Relaxed structures: Fe2PtNi

In Fe2PtNi, every Pt atom was replaced by Mn or Co. Each began in the structure of Fe2PtNi, and the atoms and the lattice relaxed within its symmetry.

Fe2CoNi (P2/m), spin-polarized, relaxed in PBE (VASP):
{"group": "P2/m", "cell": {"a": 4.384, "b": 2.496, "c": 4.417, "beta": 110.41}, "sites": [["Co", "1e", 0.5, 0.5, 0], ["Fe", "1a", 0, 0, 0], ["Fe", "1f", 0, 0.5, 0.5], ["Ni", "1g", 0.5, 0, 0.5]]}

Fe2MnNi (P2/m), held on the lattice of Fe2PtNi, spin-polarized, relaxed in PBE (VASP):
{"group": "P2/m", "cell": {"a": 4.467, "b": 2.663, "c": 4.526, "beta": 108.42}, "sites": [["Fe", "1a", 0, 0, 0], ["Fe", "1e", 0.5, 0.5, 0], ["Mn", "1f", 0, 0.5, 0.5], ["Ni", "1g", 0.5, 0, 0.5]]}
